CaHfNi2 (P4/mmm)

The starting structure is a calculated one from the Alexandria database (agm001135510).

We optimised the atoms and lattice with plane-wave r2SCAN in our DFT code, keeping the symmetry. For comparison we relaxed it with the hybrid HSE06 (our DFT code).

Computing times, on virtual CPUs of a shared AMD EPYC server
Method | k-points | One run
r2SCAN (our DFT code) | 11×11×5 | 27 s on 1 CPU
r2SCAN+rVV10 (our DFT code) | 11×11×5 | 18 s on 1 CPU
mBEEF (VASP) | 11×11×5 | not given
HSE06 (our DFT code) | 9×9×4 | 53 s on 2 CPUs
One run is the wall time to compute the 4-atom cell from scratch, at fixed geometry with those k-points, plus any analysis of its bands, orbitals and charges, which differs between methods.

The properties listed below are for a state with no moment on Ni. The plasma energy is the unscreened one, from the bands' slopes on the Fermi surface, which was sampled on a fine grid of its own, and not on the k-mesh. It is not the plasmon's energy, which is shifted by transitions between bands. Among metals that have been measured, Drude fits to optical data mostly come within 10% of such values for simple and noble metals. They are up to about 40% lower for transition metals and their compounds, and lower still for strongly correlated ones. The mean over directions is a root mean square. Spin-orbit coupling can matter with Hf: in tests on metals with 5d elements, it lowered the plasma energy by 5% typically and 17% at most. The resistivity is only the part that phonons cause in a perfect, ordered crystal, by the Boltzmann equation with harmonic phonons and no thermal expansion. In tests, half of 74 compounds measured 1.1 to 2 times r2SCAN's value, or 1.2 to 2.1 times PBEsol's, in part from their defects. A quarter measured more, carbides often several times as much, and a few about a third less than was computed. Spin-orbit coupling is left out, and can matter with Hf: in tests with Ta, W, Re, Ir and Pt, leaving it out put the resistivity 4 to 36% low. The mean over directions is the inverse of the mean conductivity, and is near a polycrystal's value. HSE06 tends to make a metal's bands too wide and its moments too large, so a GGA is often nearer to measurement.

Formation energy (eV/atom): r2SCAN gives −0.262, HSE06 gives −0.257
Volume per atom (Å³): r2SCAN gives 17.88, HSE06 gives 18.20
Resistivity from phonons at 300 K (mean over directions), in μΩ cm: r2SCAN gives 13.6
Drude plasma energy (mean over directions), in eV: r2SCAN gives 4.62

It has no band gap in r2SCAN. It has none in HSE06 either.

At 0 K, r2SCAN finds no imaginary vibration in a supercell of 128 atoms.

data_CaHfNi2
_symmetry_space_group_name_H-M 'P4/mmm'
_symmetry_Int_Tables_number 123
_cell_length_a 3.225
_cell_length_b 3.225
_cell_length_c 6.878
_cell_angle_alpha 90
_cell_angle_beta 90
_cell_angle_gamma 90
loop_
_atom_site_label
_atom_site_fract_x
_atom_site_fract_y
_atom_site_fract_z
Ca1 0 0 0
Ni1 0.5 0.5 0.3064
Hf1 0 0 0.5